Computed properties of Ag4Zn2Al (I4/mmm)

Ag4Zn2Al was derived from Au4Zn2Al (I4/mmm) by replacing Au by Ag.

r2SCAN: meta-GGA DFT (our DFT code), gave the structure
PBEsol: plane-wave DFT (our DFT code), relaxed for itself
MACE-MPA-0: machine-learned potential, relaxed for itself

Computing times, on virtual CPUs of a shared AMD EPYC server
Method | k-points | One run
r2SCAN (our DFT code) | 9×9×9 | 53 s on 1 CPU
r2SCAN (VASP) | 9×9×9 | not given
PBEsol (our DFT code) | 9×9×9 | 44 s on 1 CPU
mBEEF (VASP) | 9×9×9 | not given
HSE06 (our DFT code) | 7×7×7 | 46 s on 6 CPUs
HISS+SOC (our DFT code) | 7×7×7 | 2.1 min on 16 CPUs
MACE-MPA-0 | n/a | under 1 s on 1 CPU
One run is the wall time to compute the 7-atom cell from scratch, at fixed geometry with those k-points, plus any analysis of its bands, orbitals and charges, which differs between methods.

The density of states is a broadened average over interpolated bands, and can be 20% or more from the value at the Fermi level itself.

Tetragonal, I4/mmm (No. 139), with a = 5.715 Å, c = 7.388 Å
Al 2a (0, 0, 0)
Zn 4c (0, 1/2, 0)
Ag 8f (1/4, 1/4, 1/4)

Formation energy (eV/atom): r2SCAN gives 0.019, PBEsol gives −0.004, MACE-MPA-0 gives 0.001
Volume per atom (Å³): r2SCAN gives 17.24, PBEsol gives 16.84, MACE-MPA-0 gives 17.76
Bulk modulus (GPa): PBEsol gives 101, MACE-MPA-0 gives 76
Density of states at E_F (states/eV per atom): r2SCAN gives 0.27, PBEsol gives 0.28
Shear modulus (GPa): PBEsol gives 31, MACE-MPA-0 gives 20
Debye temperature from elasticity (K): PBEsol gives 252, MACE-MPA-0 gives 208
Highest phonon at Γ (cm⁻¹): PBEsol gives 273, MACE-MPA-0 gives 233

It has no band gap in r2SCAN. It has none in HSE06 or HISS+SOC either.

At 0 K, PBEsol finds an imaginary vibration in a supercell of 56 atoms, which may only come from too few k-points.